Crystal record: SrHg2Ga2 (I4/mmm)

This crystal was derived from SrZn2Al2 (I4/mmm) by replacing Zn by Hg, then replacing Al by Ga.

Method
We optimised the atoms and lattice with plane-wave r2SCAN in our DFT code, keeping the symmetry. For comparison we relaxed it with the hybrid HSE06 (our DFT code), PBEsol (our DFT code) and the machine-learned potential MACE-MPA-0.

Computing times, on virtual CPUs of a shared AMD EPYC server
Method | k-points | One run
r2SCAN (our DFT code) | 8×8×8 | 42 s on 1 CPU
r2SCAN (VASP) | 8×8×8 | not given
PBEsol (our DFT code) | 8×8×8 | 39 s on 1 CPU
r2SCAN+rVV10 (our DFT code) | 8×8×8 | 30 s on 1 CPU
MS-PBEl (VASP) | 8×8×8 | not given
HSE06 (our DFT code) | 7×7×7 | 75 s on 6 CPUs
HSE12s (our DFT code) | 7×7×7 | 82 s on 6 CPUs
MACE-MPA-0 | n/a | under 1 s on 1 CPU
One run is the wall time to compute the 5-atom cell from scratch, at fixed geometry with those k-points, plus any analysis of its bands, orbitals and charges, which differs between methods.

A machine-learned potential finds that this structure, once disturbed, distorts and gains at least 16 meV per atom. HSE06 tends to make a metal's bands too wide and its moments too large, so a GGA is often nearer to measurement. The density of states is a broadened average over interpolated bands, and can be 20% or more from the value at the Fermi level itself.

Structure
{"space_group": "I4/mmm (No. 139)", "abc_angstrom": [4.481, 4.481, 11.974], "angles": [90, 90, 90], "sites": [["Ga", "4d", 0, 0.5, 0.25], ["Hg", "4e", 0, 0, 0.382], ["Sr", "2a", 0, 0, 0]]}

Stability
At 0 K, r2SCAN finds no imaginary vibration at the zone centre, though MACE-MPA-0 finds it unstable against strain.

Properties
Property | Method and value
Formation energy (eV/atom) | r2SCAN gives −0.359, HSE06 gives −0.354, PBEsol gives −0.389, MACE-MPA-0 gives −0.325
Volume per atom (Å³) | r2SCAN gives 24.04, HSE06 gives 24.43, PBEsol gives 23.50, MACE-MPA-0 gives 25.29
Bulk modulus (GPa) | HSE06 gives 46, PBEsol gives 49
Density of states at E_F (states/eV per atom) | r2SCAN gives 0.35, HSE06 gives 0.37, PBEsol gives 0.37
Highest phonon at Γ (cm⁻¹) | r2SCAN gives 138, HSE06 gives 136, PBEsol gives 144, MACE-MPA-0 gives 128

It has no band gap in r2SCAN. It has none in HSE06 or HSE12s either.